Computed properties of SnGeBi2Te5 (Cm)

The starting structure is that of Ge2Sb2Te5 (Cm), with Sb replaced by Bi and half of the Ge replaced by Sn in one ordered arrangement.

How was it computed?
VASP relaxed the cell in PBEsol, with PBE PAW potentials (Ge_d, Sn_d, Te, Bi_d), a 500 eV cutoff, Gaussian smearing of 0.02 eV. A copy was also relaxed with the machine-learned potential PET-MAD-S 1.6.

Computing times, on virtual CPUs of a shared server
Method | k-points | One run
PBEsol (VASP) | 5×5×4 | 4.8 min on 2 CPUs
r2SCAN (VASP) | 5×5×4 | 5.2 min on 2 CPUs
HSE06 (VASP) | 3×3×2 | 11 min on 2 CPUs
PET-MAD-S 1.6 | n/a | under 1 s on 1 CPU
One run is the wall time to compute the 9-atom cell from scratch, at fixed geometry with those k-points, plus any analysis of its bands, orbitals and charges, which differs between methods.

Where are the atoms?
The crystal is monoclinic (Cm). Its primitive cell in extended XYZ format, in Å:
9
Lattice="0.1365 -3.0906 6.9144 0.1365 3.0906 6.9144 -6.9682 0 -6.916" pbc="T T T"
Ge 0.069 0 6.791
Sn -1.266 0 2.546
Te -4.174 0 1.452
Te -5.627 0 -2.645
Te -6.642 0 6.839
Te -1.072 0 9.689
Te -2.515 0 5.625
Bi -2.911 0 -1.371
Bi -3.818 0 8.406

Sn has 6 Te at 2.93 to 3.32 Å; Ge has 6 Te at 2.82 to 3.15 Å; Bi has 6 Te at 3.00 to 3.24 Å.

What is known of its stability?
At 0 K, PET-MAD-S 1.6 finds it unstable, with imaginary vibration at the zone centre (down to 95i cm⁻¹).

What does the calculation predict?
Property | PBEsol | PET-MAD-S 1.6
Formation energy (eV/atom) | −0.146 | −0.178
Volume per atom (Å³) | 32.44 | 34.25

It has no band gap in PBEsol.